Monoclinic Li2VP2O8 from first principles

The starting structure is Materials Project mp-583836.

VASP relaxed the atoms and the lattice in PBE+U, with PBE PAW potentials (Li_sv, O, P, V_pv), a 520 eV cutoff, Gaussian smearing of 0.05 eV, U = 3.25 eV on V d and 5×5×2 k-points along the computed cell's own vectors. r2SCAN was run once at that geometry, with no U, from the same starting spins. The spins are collinear and spin–orbit coupling is left out, so no moment has an orbital part. An atom's moment is the part within a sphere round it, so the atoms' moments needn't add up to the cell's. In a test, such moments on V to Ni lay typically 0.2 to 0.4 μB from measured ordered moments. In a test, a search of spin orders like the one below ended with antiparallel spins for three in four known antiferromagnets, and with parallel ones for seven in eight ferromagnets.

Computing times, on virtual CPUs of a shared server
Method | k-points | Work | Runs | Total CPU time
PBE+U (VASP) | 5×5×2 | 1 cell of 26 atoms, relaxed | 3 | 1.9 h
r2SCAN (VASP) | 5×5×2 | 1 cell of 26 atoms, fixed geometry | 1 | 75 min
A total includes any relaxation, mostly from another method's geometry, and further runs for band edges, spin states, other properties or references, whose cells and meshes can differ.

The atoms moved far, or the cell changed much in shape, as it relaxed. So its bonds may not be those of the starting structure. The PBE+U formation energy is against the pure elements, each relaxed by the same method but with no U on V. It includes the fitted corrections of Wang et al. (2021) that the Materials Project uses: −0.687 eV for each O and −1.700 eV for each V. In a test on known compounds, such values lay typically 0.05 eV per atom from measured enthalpies, and over 0.18 in one case of ten. It doesn't show whether the crystal is stable against other compounds.

Property | Method and value
Net spin moment of the 26-atom cell | PBE+U gives 2.00 μB, r2SCAN gives 2.00 μB
Formation energy | PBE+U gives −2.690 eV/atom
Volume | PBE+U gives 12.79 Å³ per atom

In PBE+U the state given has parallel spins, and a gap at the computed k-points. Its spins started with sizes of 3 μB on V. The crystal was first relaxed from a start with parallel spins, and one other pattern of signs was then tried at that geometry. The first state is the one given. The other had antiparallel spins that cancel, and lay within 1 meV per atom of V of it, above or below. So small a difference leaves the true order open. The relaxation kept the symmetry of the atoms and their starting spins. Any distortions of under 0.02 Å were then averaged out.

The crystal is monoclinic, Cc (No. 9), with a = 8.926 Å, b = 4.819 Å, c = 15.643 Å, β = 98.7°. These and the sites are of the conventional cell, and the computed one has 26 atoms.

Element | Site | Position | Spin moment in PBE+U (μB) | Spin moment in r2SCAN (μB)
Li | 4a | 0.0362, 0.7301, 0.1982 | 0.00 | 0.00
Li | 4a | 0.3585, 0.1581, 0.8156 | 0.00 | 0.00
O | 4a | 0.0927, 0.0835, 0.9678 | −0.04 | −0.04
O | 4a | 0.4383, 0.4965, 0.1090 | −0.01 | 0.00
O | 4a | 0.1271, 0.1828, 0.8116 | 0.00 | 0.00
O | 4a | 0.3933, 0.0271, 0.5439 | −0.03 | −0.04
O | 4a | 0.3046, 0.6083, 0.4311 | 0.00 | 0.01
O | 4a | 0.0316, 0.4429, 0.4052 | −0.01 | 0.00
O | 4a | 0.1768, 0.7025, 0.0955 | 0.00 | 0.01
O | 4a | 0.3946, 0.0946, 0.7027 | 0.00 | −0.01
P | 4a | 0.1376, 0.6973, 0.4022 | 0.00 | 0.00
P | 4a | 0.3483, 0.2279, 0.6145 | 0.00 | 0.00
V | 4a | 0.4912, 0.2872, 0.0083 | 1.04 | 1.02